Relaxed structures: As2O3

Sheets with different numbers of layers were taken from layered As2O3, stacked as in the bulk. Each sheet stands free in vacuum, and its atoms and in-plane lattice relaxed.

As2O3 (P21/c), relaxed in PBE+D3(BJ) (VASP):
{"group": "P2_1/c", "cell": {"a": 10.781, "b": 4.563, "c": 13.335, "beta": 96.39}, "sites": [["As", "4e", 0.0944, 0.1703, 0.2167], ["As", "4e", 0.1532, 0.1714, 0.4559], ["As", "4e", 0.3435, 0.672, 0.5375], ["As", "4e", 0.4005, 0.7268, 0.7773], ["O", "4e", 0.0354, 0.7031, 0.7134], ["O", "4e", 0.1888, 0.5587, 0.4784], ["O", "4e", 0.2063, 0.15, 0.3297], ["O", "4e", 0.2967, 0.6283, 0.6654], ["O", "4e", 0.3053, 0.0589, 0.5192], ["O", "4e", 0.4865, 0.1117, 0.3016]]}

A sheet of As2O3 (P21/c), 1 layer, relaxed in PBE+D3(BJ) (VASP):
20
Lattice="4.6172 0 0 0 16.3878 0 0 0 15.2783" pbc="T T F"
As 3.528 5.289 6.548
As 3.797 13.535 6.544
O 3.966 3.544 6.559
O 3.887 11.738 6.561
O 0.504 6.03 7.033
O 0.9 13.943 7.001
As 1.556 0.536 7.151
O 4.414 1.006 7.22
As 1.557 8.789 7.191
O 4.411 9.232 7.318
O 2.102 2.076 7.961
As 3.866 2.519 8.087
O 2.106 10.302 8.058
As 3.865 10.772 8.127
O 2.812 5.278 8.245
O 3.209 13.753 8.277
As 1.219 6.019 8.73
O 1.657 7.764 8.719
As 1.488 14.161 8.735
O 1.578 15.958 8.717

A sheet of As2O3 (P21/c), 2 layers, relaxed in PBE+D3(BJ) (VASP):
40
Lattice="4.5967 -0.0529 0 -0.1874 16.1899 0 0 0 19.7082" pbc="T T F"
As 3.647 13.34 6.391
O 3.846 3.487 6.546
As 3.474 5.252 6.523
O 3.698 11.537 6.526
O 0.766 13.806 6.844
O 0.485 5.99 7.03
As 1.454 0.586 7.193
O 4.291 0.985 7.335
As 1.345 8.753 7.274
O 4.178 9.1 7.503
O 2.005 2.089 8.08
As 3.77 2.548 8.132
O 3.073 13.665 8.105
O 2.778 5.258 8.221
O 1.896 10.261 8.166
As 3.664 10.72 8.174
As 1.337 13.918 8.612
O 1.327 15.729 8.704
As 1.174 5.922 8.752
O 1.533 7.7 8.771
O 2.805 14.59 10.937
As 3.352 0.178 10.957
O 3.011 6.561 11.005
As 3.001 8.372 11.096
O 1.747 0.843 11.487
As 0.674 11.57 11.534
O 2.442 12.029 11.542
As 0.755 3.552 11.576
O 2.52 4.012 11.629
O 1.266 8.625 11.603
O 0.16 13.19 12.205
O 0.235 5.115 12.374
As 2.993 13.537 12.434
As 3.072 5.515 12.516
O 4.041 0.11 12.678
O 3.572 8.484 12.864
As 1.052 0.848 13.185
O 0.679 2.613 13.162
O 0.64 10.753 13.182
As 0.691 8.95 13.317
